Relaxed structures: FeCoPdAu

Shear strain was applied to FeCoPdAu between [001] and [100]. The strain is the decrease of the right angle between them, in hundredths of a radian. Indices refer to the conventional cell of the ordered crystal (Pmmm). On the tetragonal axes of the simpler crystal in which Fe and Co aren't told apart, [001] is of the type <100> and [100] is of the type <100>. Only the atoms relaxed in the strained cells.

FeCoPdAu (Pmmm), +1.5% shear strain between [001] and [100], spin-polarized, relaxed in PBEsol (VASP):
{"group": "P2/m", "cell": {"a": 3.73, "b": 3.799, "c": 3.812, "beta": 90.86}, "sites": [["Au", "1f", 0, 0.5, 0.5], ["Co", "1g", 0.5, 0, 0.5], ["Fe", "1a", 0, 0, 0], ["Pd", "1e", 0.5, 0.5, 0]]}

FeCoPdAu (Pmmm), +3% shear strain between [001] and [100], spin-polarized, relaxed in PBEsol (VASP):
{"group": "P2/m", "cell": {"a": 3.731, "b": 3.799, "c": 3.813, "beta": 91.72}, "sites": [["Au", "1f", 0, 0.5, 0.5], ["Co", "1g", 0.5, 0, 0.5], ["Fe", "1a", 0, 0, 0], ["Pd", "1e", 0.5, 0.5, 0]]}

FeCoPdAu (Pmmm), +4.5% shear strain between [001] and [100], spin-polarized, relaxed in PBEsol (VASP):
{"group": "P2/m", "cell": {"a": 3.731, "b": 3.799, "c": 3.813, "beta": 92.58}, "sites": [["Au", "1f", 0, 0.5, 0.5], ["Co", "1g", 0.5, 0, 0.5], ["Fe", "1a", 0, 0, 0], ["Pd", "1e", 0.5, 0.5, 0]]}
